AgAuGa2O4 (P-6m2)

This crystal was modelled from AgAuIn2O4 (P-6m2; itself made from AgAlO2 by substitution) by replacing In by Ga.

Method
Structure relaxed by PBEsol in our DFT code. Also run on that structure: LAK (VASP). Relaxed separately: the machine-learned potential MACE-MPA-0.

Computing times, on virtual CPUs of a shared Intel Xeon (Granite Rapids) server
Method | k-points | One run
PBEsol (our DFT code) | 14×14×3 | 51 s on 1 CPU
LAK (VASP) | 14×14×3 | not given
MACE-MPA-0 | n/a | under 1 s on 1 CPU
One run is the wall time to compute the 8-atom cell from scratch, at fixed geometry with those k-points, plus any analysis of its bands, orbitals and charges, which differs between methods.

The density of states is a broadened average over interpolated bands, and can be 20% or more from the value at the Fermi level itself. The orbitals' densities at the program's own Fermi level add up to more than the PBEsol density of states. Two such values in three are over 10% too low, and some by half.

Properties
Property | PBEsol | MACE-MPA-0 | LAK
Band gap (eV) | 0.00 | n/a | 0.25
Formation energy (eV/atom) | −1.258 | −1.332 | n/a
Volume per atom (Å³) | 11.94 | 12.61 | n/a
Bulk modulus (GPa) | 165 | 135 | n/a
Density of states at E_F (states/eV per atom) | 0.06 | n/a | n/a
Shear modulus (GPa) | 53 | 52 | n/a
Highest phonon at Γ (cm⁻¹) | 686 | 604 | n/a

It has no band gap in PBEsol.

Stability
At 0 K, PBEsol finds no imaginary vibration at the zone centre.

Structure
The crystal is hexagonal (P-6m2). Its primitive cell in extended XYZ format, in Å:
8
Lattice="2.9918 0 0 -1.4959 2.591 0 0 0 12.3219" pbc="T T T"
O 0 1.727 2.075
O 1.496 0.864 8.245
O 0 1.727 10.247
O 1.496 0.864 4.077
Ag 1.496 0.864 6.161
Ga 0 0 9.247
Ga 0 0 3.075
Au 0 1.727 0